Hexagonal CsRbMg2F6 from first principles

CsRbMg2F6 was modelled from CsMgCl3 (P63/mmc) by replacing 50% of the Cs by Rb in an ordered pattern, then replacing Cl by F.

We optimised the atoms and lattice with plane-wave PBE in VASP, keeping the symmetry. We then ran the hybrid HSE06@PBE (GPAW) and mBJ (VASP) on the result. For comparison we relaxed it with the machine-learned potential PET-MAD-S 1.6+D3(BJ).

Computing times, on virtual CPUs of a shared server
Method | k-points | One run
PBE (VASP) | 5×5×5 | not given
mBJ (VASP) | 5×5×5 | not given
HSE06@PBE (GPAW) | 3×3×3 | 2.2 min on 2 CPUs
PET-MAD-S 1.6+D3(BJ) | n/a | under 1 s on 1 CPU
One run is the wall time to compute the 10-atom cell from scratch, at fixed geometry with those k-points, plus any analysis of its bands, orbitals and charges, which differs between methods.

data_CsRbMg2F6
_symmetry_space_group_name_H-M 'P-6m2'
_symmetry_Int_Tables_number 187
_cell_length_a 6.269
_cell_length_b 6.269
_cell_length_c 5.288
_cell_angle_alpha 90
_cell_angle_beta 90
_cell_angle_gamma 120
loop_
_atom_site_label
_atom_site_fract_x
_atom_site_fract_y
_atom_site_fract_z
Mg1 0 0 0.25
F1 0.2791 0.1395 0.5
F2 0.1398 0.2796 0
Rb1 0.3333 0.6667 0.5
Cs1 0.6667 0.3333 0

At 0 K, PET-MAD-S 1.6+D3(BJ) finds a vibration that is very soft or unstable.

Property | Method and value
Band gap (eV) | PBE gives 6.38, HSE06@PBE gives 8.55, mBJ gives 10.03
Formation energy (eV/atom) | PBE gives −3.209, PET-MAD-S 1.6+D3(BJ) gives −3.521
Volume per atom (Å³) | PBE gives 18.00, PET-MAD-S 1.6+D3(BJ) gives 16.45
Bulk modulus (GPa) | PET-MAD-S 1.6+D3(BJ) gives 33
Harmonic-mean electron mass (m_e) | PBE gives 0.498

In PBE the gap is direct; the valence edge is mainly F p; the conduction edge is mainly F s, Mg s and Rb s.